Relaxed structures: LuNi2B2C

Films of LuNi2B2C with (100) faces were cut to different thicknesses. Each has the bulk's composition, and bare surfaces. Indices refer to the conventional cell of the ordered crystal (I4/mmm). The in-plane lattice was held at the bulk's, and all atoms relaxed.

The (100) surface of LuNi2B2C (I4/mmm), 7.0 Å film, relaxed in PBE (VASP):
24
Lattice="10.5357 0 0 0 3.4773 0 0 0 18.2159" pbc="T T F"
C 0 1.739 6.398
Ni 2.559 0 6.541
Ni 7.977 0 6.541
B 1.447 1.739 6.565
B 9.089 1.739 6.565
Lu 5.268 1.739 6.702
Lu 0 0 8.124
B 3.755 0 8.229
B 6.781 0 8.229
Ni 2.635 1.739 8.234
Ni 7.9 1.739 8.234
C 5.268 0 8.255
Ni 2.632 0 9.981
Ni 7.903 0 9.981
C 0 1.739 9.96
B 1.513 1.739 9.987
B 9.023 1.739 9.987
Lu 5.268 1.739 10.092
Lu 0 0 11.514
B 3.821 0 11.651
B 6.715 0 11.651
Ni 2.709 1.739 11.674
Ni 7.827 1.739 11.674
C 5.268 0 11.818

The (100) surface of LuNi2B2C (I4/mmm), 8.7 Å film, relaxed in PBE (VASP):
30
Lattice="10.5357 0 0 0 3.4773 0 0 0 19.9545" pbc="T T F"
C 0 1.739 6.413
Ni 2.551 0 6.542
Ni 7.985 0 6.542
B 1.444 1.739 6.578
Lu 5.268 1.739 6.615
B 9.092 1.739 6.578
Lu 0 0 8.184
B 3.758 0 8.219
C 5.268 0 8.202
B 6.778 0 8.219
Ni 2.638 1.739 8.231
Ni 7.897 1.739 8.231
Ni 2.651 0 9.977
Ni 7.885 0 9.977
C 0 1.739 9.977
B 1.487 1.739 9.977
Lu 5.268 1.739 9.977
B 9.049 1.739 9.977
B 3.758 0 11.735
B 6.778 0 11.735
Ni 2.638 1.739 11.724
Ni 7.897 1.739 11.724
Lu 0 0 11.77
C 5.268 0 11.753
Lu 5.268 1.739 13.34
Ni 2.551 0 13.413
Ni 7.985 0 13.413
B 1.444 1.739 13.377
B 9.092 1.739 13.377
C 0 1.739 13.541
